Relaxed structures: PrTlMo2O8

In PrTlMo2O8, one Mo atom in 4 was replaced by V, Ta or W. All runs used one cell of 24 atoms, in which the atoms and the lattice relaxed.

PrTlMo2O8 (P4/nnc), spin-polarized, relaxed in PBEsol (VASP):
{"group": "P4/nnc", "origin": 2, "cell": {"a": 6.223, "c": 9.539}, "sites": [["Mo", "4d", 0.25, 0.75, 0], ["O", "16k", 0.0552, 0.6318, 0.388], ["Pr", "2b", 0.25, 0.25, 0.75], ["Tl", "2a", 0.25, 0.25, 0.25]]}

PrTlMo2O8 (P4/nnc), spin-polarized, relaxed in r2SCAN (VASP):
{"group": "P4/nnc", "origin": 2, "cell": {"a": 6.295, "c": 9.575}, "sites": [["Mo", "4d", 0.25, 0.75, 0], ["O", "16k", 0.0574, 0.6329, 0.3888], ["Pr", "2b", 0.25, 0.25, 0.75], ["Tl", "2a", 0.25, 0.25, 0.25]]}

W substituting for Mo in PrTlMo2O8 (P4/nnc), 1 in 4, spin-polarized, relaxed in PBEsol (VASP):
{"group": "P-4", "cell": {"a": 6.227, "c": 9.573}, "sites": [["Mo", "1a", 0, 0, 0], ["Mo", "1b", 0, 0, 0.5], ["Mo", "1c", 0.5, 0.5, 0], ["O", "4h", 0.1175, 0.1951, 0.8886], ["O", "4h", 0.1205, 0.8068, 0.6117], ["O", "4h", 0.3048, 0.3785, 0.6128], ["O", "4h", 0.3052, 0.6178, 0.8885], ["Pr", "2g", 0, 0.5, 0.7495], ["Tl", "2g", 0, 0.5, 0.2461], ["W", "1d", 0.5, 0.5, 0.5]]}

W substituting for Mo in PrTlMo2O8 (P4/nnc), 1 in 4, spin-polarized, relaxed in r2SCAN (VASP):
{"group": "P-4", "cell": {"a": 6.293, "c": 9.611}, "sites": [["Mo", "1a", 0, 0, 0], ["Mo", "1b", 0, 0, 0.5], ["Mo", "1c", 0.5, 0.5, 0], ["O", "4h", 0.1177, 0.1924, 0.8892], ["O", "4h", 0.1192, 0.8087, 0.611], ["O", "4h", 0.3049, 0.3825, 0.6118], ["O", "4h", 0.3064, 0.6158, 0.8893], ["Pr", "2g", 0, 0.5, 0.7503], ["Tl", "2g", 0, 0.5, 0.2483], ["W", "1d", 0.5, 0.5, 0.5]]}
